Relaxed structures: LiBSiS4

In LiBSiS4, every Li atom was replaced by Na or K. Each began in the structure of LiBSiS4, and the atoms and the lattice relaxed within its symmetry.

LiBSiS4 (I-4), relaxed in r2SCAN (VASP):
{"group": "I-4", "cell": {"a": 5.492, "c": 8.488}, "sites": [["B", "2d", 0, 0.5, 0.75], ["Li", "2a", 0, 0, 0], ["S", "8g", 0.1939, 0.2638, 0.6365], ["Si", "2b", 0, 0, 0.5]]}

NaBSiS4 (I-4), relaxed in PBEsol (VASP):
{"group": "I-4", "cell": {"a": 5.895, "c": 8.015}, "sites": [["B", "2d", 0, 0.5, 0.75], ["Na", "2a", 0, 0, 0], ["S", "8g", 0.1684, 0.2587, 0.6422], ["Si", "2b", 0, 0, 0.5]]}

KBSiS4 (I-4), relaxed in PBEsol (VASP):
{"group": "I-4", "cell": {"a": 6.226, "c": 7.947}, "sites": [["B", "2d", 0, 0.5, 0.75], ["K", "2a", 0, 0, 0], ["S", "8g", 0.1435, 0.2561, 0.644], ["Si", "2b", 0, 0, 0.5]]}
